Triclinic Ga2ScInO6 from first principles

Ga2ScInO6 was derived from GaAlO3 (Cm; itself made from Ga2O3 by substitution) by replacing 50% of the Al by Sc in an ordered pattern, then replacing Al by In.

Method
Structure relaxed by PBEsol in a DFT program. Also run on that structure: the hybrid HSE06+D3(BJ)-ATM. Relaxed separately: the machine-learned potential SevenNet-0.

Computing times, on virtual CPUs of a shared Intel Xeon (Granite Rapids) server
Method | k-points | One run
PBEsol | 4×3×4 | 3.6 min on 1 CPU
r2SCAN | 4×3×4 | 82 s on 2 CPUs
HSE06+D3(BJ)-ATM | 2×2×2 | 8.4 min on 1 CPU
SevenNet-0 | n/a | under 1 s on 1 CPU
One run is the wall time to compute the 20-atom cell from scratch, at fixed geometry with those k-points, plus any analysis of its bands, orbitals and charges, which differs between methods.

Structure
The crystal is triclinic (P1). Its primitive cell in extended XYZ format, in Å:
20
Lattice="-2.9575 0.6203 -5.6278 2.1294 -6.204 0.002 -6.8632 -0.0266 -0.0253" pbc="T T T"
O -7.717 0.339 -4.978
O -6.226 0.074 -2.156
O -2.118 -0.015 -0.608
O -3.639 0.322 -3.589
O -3.628 -3.511 -3.881
O -2.189 -3.821 -1.128
O -5.494 -1.581 -4.536
O -4.017 -1.888 -1.73
O -0.14 -2.021 -0.155
O -1.627 -1.64 -2.947
O -6.062 -3.818 -2.624
O -7.599 -3.534 -5.532
In -5.677 -3.734 -4.688
In -0.718 -4.959 -1.99
Sc -4.217 -4.027 -1.861
Sc -2.2 -4.544 -4.798
Ga -3.456 -1.553 -3.798
Ga -1.955 -1.866 -0.987
Ga -6.974 -0.793 -3.662
Ga -5.517 -1.125 -0.867

Stability
At 0 K, PBEsol finds no imaginary vibration at the zone centre.

Properties
Property | PBEsol | HSE06+D3(BJ)-ATM | SevenNet-0
Band gap (eV) | 2.17 | 3.92 | n/a
Formation energy (eV/atom) | −2.174 | n/a | −2.150
Volume per atom (Å³) | 11.98 | n/a | 12.48
Bulk modulus (GPa) | 134 | n/a | 130

In PBEsol the gap is indirect; the valence edge is mainly O p.